Tl2SnSTe2 (P3m1)

Tl2SnSTe2 was modelled from In2GeSTe2 (P3m1; itself made from InTe by substitution) by replacing Ge by Sn, then replacing In by Ag, then replacing Ag by Tl.

Structure relaxed by r2SCAN in our DFT code. Relaxed separately: the hybrid HSE06 (our DFT code), PBEsol (our DFT code) and the machine-learned potential PET-OMAD-S.

Computing times, on virtual CPUs of a shared AMD EPYC server
Method | k-points | One run
r2SCAN (our DFT code) | 10×10×3 | 54 s on 1 CPU
r2SCAN (VASP) | 10×10×3 | not given
PBEsol (our DFT code) | 10×10×3 | 32 s on 1 CPU
MVS (VASP) | 10×10×3 | not given
r2SCAN+SOC (VASP) | 10×10×3 | not given
HSE06 (our DFT code) | 8×8×3 | 2.1 min on 4 CPUs
PET-OMAD-S | n/a | under 1 s on 1 CPU
One run is the wall time to compute the 6-atom cell from scratch, at fixed geometry with those k-points, plus any analysis of its bands, orbitals and charges, which differs between methods.

A machine-learned potential finds that this structure, once disturbed, distorts and gains at least 30 meV per atom. The formation energy's elemental references include the S8 molecule. HSE06 tends to make a metal's bands too wide and its moments too large, so a GGA is often nearer to measurement. The density of states is a broadened average over interpolated bands, and can be 20% or more from the value at the Fermi level itself.

The crystal is trigonal (P3m1). Its primitive cell in extended XYZ format, in Å:
6
Lattice="4.2923 0 0 -2.1462 3.7173 0 0 0 11.416" pbc="T T T"
S 2.146 1.239 9.693
Sn 0 0 11.105
Tl 2.146 1.239 3.942
Tl 0 2.478 7.866
Te 0 2.478 1.396
Te 0 0 5.955

Property | r2SCAN | HSE06 | PBEsol | PET-OMAD-S
Formation energy (eV/atom) | −0.272 | −0.208 | −0.226 | −0.241
Volume per atom (Å³) | 30.36 | 30.52 | 28.58 | 28.57
Bulk modulus (GPa) | n/a | 20 | n/a | 43
Density of states at E_F (states/eV per atom) | 0.52 | 0.49 | 0.67 | n/a
Shear modulus (GPa) | n/a | 5 | n/a | 12
Debye temperature from elasticity (K) | n/a | 85 | n/a | 138
Highest phonon at Γ (cm⁻¹) | 163 | 171 | 159 | 160

It has no band gap in r2SCAN. It has none in HSE06 either.

At 0 K, r2SCAN finds no imaginary vibration at the zone centre, though PBEsol finds almost no stiffness against one strain.